Computed properties of SnZnSSe (Pm)

SnZnSSe was derived from SnGeSSe (Pm; itself made from GeSe by substitution) by replacing Ge by Zn.

How was it computed?
Structure relaxed by rev-vdW-DF2 in the program VASP.

Computing times, on virtual CPUs of a shared server
Method | k-points | One run
rev-vdW-DF2 (VASP) | 8×9×3 | 3.2 min on 4 CPUs
One run is the wall time to compute the 8-atom cell from scratch, at fixed geometry with those k-points, plus any analysis of its bands, orbitals and charges, which differs between methods.

An atom moved by 2.0 Å as the cell relaxed, so its bonds may not be those that it was built with. The formation energy's elemental references include the S8 molecule.

What does the calculation predict?
Property | rev-vdW-DF2
Band gap (eV) | 0.32
Formation energy (eV/atom) | −0.505
Volume per atom (Å³) | 25.89
Harmonic-mean electron mass (m_e) | 0.263
Harmonic-mean hole mass (m_e) | 0.54

In rev-vdW-DF2 the gap is indirect; the valence edge is mainly Sn s, Se p and S p.

Where are the atoms?
The crystal is monoclinic (Pm). Its primitive cell in fractional coordinates:
a, b, c = 4.589, 4.011, 11.274 Å; α, β, γ = 90°, 86.43°, 90°
S 0.6764 0 0.1815
S 0.1031 0.5 0.39
Zn 0.6304 0 0.8082
Zn 0.8415 0 0.3682
Se 0.7153 0.5 0.9129
Se 0.566 0 0.5915
Sn 0.3265 0.5 0.1307
Sn 0.1408 0.5 0.617